Relaxed structures: TaNb5N6

One point defect at a time was put into TaNb5N6: N vacancy (site 1 of 4); N vacancy (site 2 of 4). The perfect cell has 24 atoms. Its lattice was held, and the atoms relaxed.

A neutral N vacancy (site 1 of 4) in TaNb5N6 (Pmm2), 24-atom cell, relaxed in PBEsol (VASP):
23
Lattice="-2.9329 0 -5.078 2.9329 0 -5.078 0 -8.5797 0" pbc="T T T"
Nb 0 -7.145 -8.461
Nb 0 -4.29 -8.461
Nb 0 -1.414 -8.488
N 0 -5.706 -6.756
N 0 -0.015 -6.778
Nb -1.464 -7.155 -5.925
Nb 1.464 -7.155 -5.925
Ta -1.478 -4.305 -5.907
Ta 1.478 -4.305 -5.907
Nb -1.473 -1.42 -5.927
Nb 1.473 -1.42 -5.927
N -1.468 -8.568 -4.236
N 1.468 -8.568 -4.236
N -1.47 -5.726 -4.237
N 1.47 -5.726 -4.237
N -1.465 -2.86 -4.243
N 1.465 -2.86 -4.243
Nb 0 -7.15 -3.386
Nb 0 -4.283 -3.386
Nb 0 -1.436 -3.391
N 0 -8.572 -1.695
N 0 -5.725 -1.676
N 0 -2.867 -1.68

A neutral N vacancy (site 2 of 4) in TaNb5N6 (Pmm2), 24-atom cell, relaxed in PBEsol (VASP):
{"group": "Amm2", "cell": {"a": 8.58, "b": 5.866, "c": 10.156}, "sites": [["N", "2a", 0, 0, 0.167], ["N", "4c", 0.3324, 0, 0.6658], ["N", "4c", 0.3353, 0, 0.1655], ["N", "4d", 0, 0.2497, 0.4163], ["N", "8f", 0.3348, 0.2496, 0.9177], ["Nb", "2b", 0.5, 0, 0.3337], ["Nb", "2b", 0.5, 0, 0.8336], ["Nb", "4c", 0.1661, 0, 0.3334], ["Nb", "4c", 0.168, 0, 0.8345], ["Nb", "8f", 0.1673, 0.2482, 0.0827], ["Ta", "4e", 0.5, 0.2497, 0.5831]]}
